Relaxed structures: MoSeTe

Sheets with different numbers of (0001) layers were taken from layered MoSeTe, stacked as in the bulk. Indices refer to the conventional cell of the ordered crystal (P-3m1). Each sheet stands free in vacuum, and its atoms and in-plane lattice relaxed.

MoSeTe (P-3m1), relaxed in PBE+D3(BJ) (GPAW):
{"group": "P-3m1", "cell": {"a": 3.381, "c": 13.195}, "sites": [["Mo", "2d", "1/3", "2/3", 0.7358], ["Se", "2d", "1/3", "2/3", 0.3872], ["Te", "2d", "1/3", "2/3", 0.1225]]}

A sheet of MoSeTe (P-3m1), 3 layers, relaxed in PBE+D3(BJ) (GPAW):
9
Lattice="3.3824 0 0 -1.6912 2.9292 0 0 0 29.721" pbc="T T F"
Te 1.691 0.976 6.499
Mo 0 1.953 8.368
Se 1.691 0.976 9.992
Se 0 1.953 12.986
Mo 1.691 0.976 14.609
Te 0 1.953 16.478
Te 1.691 0.976 19.725
Mo 0 1.953 21.597
Se 1.691 0.976 23.221

A sheet of MoSeTe (P-3m1), 4 layers, relaxed in PBE+D3(BJ) (GPAW):
12
Lattice="3.3818 0 0 -1.6909 2.9287 0 0 0 36.2008" pbc="T T F"
Te 1.691 0.976 6.472
Mo 0 1.952 8.342
Se 1.691 0.976 9.966
Se 0 1.952 12.974
Mo 1.691 0.976 14.597
Te 0 1.952 16.467
Te 1.691 0.976 19.734
Mo 0 1.952 21.603
Se 1.691 0.976 23.227
Se 0 1.952 26.234
Mo 1.691 0.976 27.859
Te 0 1.952 29.728
